Ti2WC2Si (P3m1)

This crystal was built from Ti2MoC2Si (P3m1; itself made from Ti3C2Si by substitution) by replacing Mo by W.

Method
Structure relaxed by r2SCAN in our DFT code. Relaxed separately: the hybrid HSE06 (our DFT code) and PBEsol (our DFT code).

Computing times, on virtual CPUs of a shared AMD EPYC server
Method | k-points | One run
r2SCAN (our DFT code) | 12×12×2 | 80 s on 1 CPU
r2SCAN (VASP) | 12×12×2 | not given
PBEsol (our DFT code) | 12×12×2 | 52 s on 1 CPU
r2SCAN+SOC (our DFT code) | 12×12×2 | 2.9 min on 1 CPU
HSE06 (our DFT code) | 11×11×2 | 80 s on 6 CPUs
HSE03 (our DFT code) | 11×11×2 | 81 s on 6 CPUs
One run is the wall time to compute the 12-atom cell from scratch, at fixed geometry with those k-points, plus any analysis of its bands, orbitals and charges, which differs between methods.

The formation energy's elemental references include diamond-cubic C. HSE06 tends to make a metal's bands too wide and its moments too large, so a GGA is often nearer to measurement. The density of states is a broadened average over interpolated bands, and can be 20% or more from the value at the Fermi level itself.

Properties
Property | r2SCAN | HSE06 | PBEsol
Formation energy (eV/atom) | −0.609 | −0.604 | −0.615
Volume per atom (Å³) | 11.94 | 11.78 | 11.73
Bulk modulus (GPa) | n/a | n/a | 226
Density of states within 0.4 eV of E_F (states/eV per atom) | 0.37 | 0.31 | 0.38
Shear modulus (GPa) | n/a | n/a | 136
Debye temperature from elasticity (K) | n/a | n/a | 606

It has no band gap in r2SCAN, and the states at the Fermi level are mainly W d and Ti d. It has none in HSE06 or HSE03 either.

Stability
At 0 K, PBEsol finds an imaginary vibration in a supercell of 600 atoms, which may only come from too few k-points.

Structure
data_Ti2WC2Si
_symmetry_space_group_name_H-M 'P3m1'
_symmetry_Int_Tables_number 156
_cell_length_a 3.06
_cell_length_b 3.06
_cell_length_c 17.677
_cell_angle_alpha 90
_cell_angle_beta 90
_cell_angle_gamma 120
loop_
_atom_site_label
_atom_site_fract_x
_atom_site_fract_y
_atom_site_fract_z
C1 0.3333 0.6667 0.4283
C2 0.6667 0.3333 0.9259
C3 0.3333 0.6667 0.0729
C4 0.6667 0.3333 0.5731
Si1 0 0 0.7497
Si2 0 0 0.2515
Ti1 0.6667 0.3333 0.3651
Ti2 0.3333 0.6667 0.6366
Ti3 0.6667 0.3333 0.136
Ti4 0 0 0.501
W1 0.3333 0.6667 0.8573
W2 0 0 0.0026